Relaxed structures: YSc2AlN4

In YSc2AlN4, every Sc atom was replaced by Ga or In. Each began in the structure of YSc2AlN4, and the atoms and the lattice relaxed within its symmetry.

YIn2AlN4 (I-4m2), held on the lattice of YSc2AlN4, relaxed in PBE (VASP):
{"group": "I-4m2", "cell": {"a": 4.59, "c": 8.973}, "sites": [["Al", "2d", 0, 0.5, 0.75], ["In", "2b", 0, 0, 0.5], ["In", "2c", 0, 0.5, 0.25], ["N", "4e", 0, 0, 0.2558], ["N", "4f", 0, 0.5, 0.5289], ["Y", "2a", 0, 0, 0]]}
